Relaxed structures: Cs4Au6S5

In Cs4Au6S5, every Cs atom was replaced by K, Rb or Tl. Each began in the structure of Cs4Au6S5, and the atoms and the lattice relaxed within its symmetry.

Rb4Au6S5 (P31m), held on the lattice of Cs4Au6S5, relaxed in PBEsol (GPAW):
{"group": "P31m", "cell": {"a": 10.256, "c": 5.332}, "sites": [["Au", "6d", 0.1715, 0.4562, 0.928], ["Rb", "1a", 0, 0, 0.0897], ["Rb", "3c", 0, 0.5778, 0.4569], ["S", "2b", "1/3", "2/3", 0.1642], ["S", "3c", 0, 0.2529, 0.6917]]}
